Crystal record: Ag2ZnIn2Se4S (Cm)

Ag2ZnIn2Se4S was derived from Cu2ZnIn2S5 (Cm) by replacing 80% of the S by Se in an ordered pattern, then replacing Cu by Ag.

PBEsol: plane-wave DFT (our DFT code), gave the structure
HSE12s+SOC: hybrid DFT (our DFT code), relaxed for itself
PET-OMat-S: machine-learned potential, relaxed for itself

Computing times, on virtual CPUs of a shared AMD EPYC server
Method | k-points | One run
PBEsol (our DFT code) | 6×6×6 | 2.6 min on 1 CPU
r2SCAN (our DFT code) | 6×6×6 | 2.1 min on 1 CPU
LMBJ (VASP) | 6×6×6 | not given
HSE12s+SOC (our DFT code) | 4×4×4 | 4.5 min on 16 CPUs
PET-OMat-S | n/a | under 1 s on 1 CPU
One run is the wall time to compute the 10-atom cell from scratch, at fixed geometry with those k-points, plus any analysis of its bands, orbitals and charges, which differs between methods. Semilocal runs correct the energies, forces and stresses of HSE12s+SOC (our DFT code) for a coarse k-mesh, and a single run's time leaves them out.

The formation energy's elemental references include the S8 molecule. HSE12s is a refit of the screened hybrid HSE06, with more exact exchange of half the range.

The crystal is monoclinic (Cm). Its primitive cell in POSCAR format:
Ag2ZnIn2Se4S
1.0
0 4.1443 0
-1.5993 0 5.7258
10.7543 -2.0721 -0.0535
Se S Ag Zn In
4 1 2 1 2
Direct
0.9044 0.6643 0.8087
0.6905 0.4371 0.381
0.3024 0.0437 0.6048
0.0972 0.8113 0.1944
0.5034 0.2589 0.0068
0.0064 0.0329 0.0128
0.7962 0.7728 0.5924
0.5912 0.5783 0.1824
0.4058 0.401 0.8116
0.1974 0.1724 0.3948

Zn has 1 S at 2.28 and 3 Se at 2.48 to 2.50 Å.

At 0 K, PBEsol finds no imaginary vibration at the zone centre.

Property | Method and value
Band gap (eV) | PBEsol gives 0.00, HSE12s+SOC gives 1.15
Formation energy (eV/atom) | PBEsol gives −0.432, PET-OMat-S gives −0.477
Volume per atom (Å³) | PBEsol gives 25.48, HSE12s+SOC gives 26.39, PET-OMat-S gives 27.03
Bulk modulus (GPa) | PET-OMat-S gives 47
Harmonic-mean electron mass (m_e) | HSE12s+SOC gives 0.125
Harmonic-mean hole mass (m_e) | HSE12s+SOC gives 0.31

It has no band gap in PBEsol. LMBJ in the program VASP disagrees on the harmonic-mean hole mass, giving 0.74 m_e.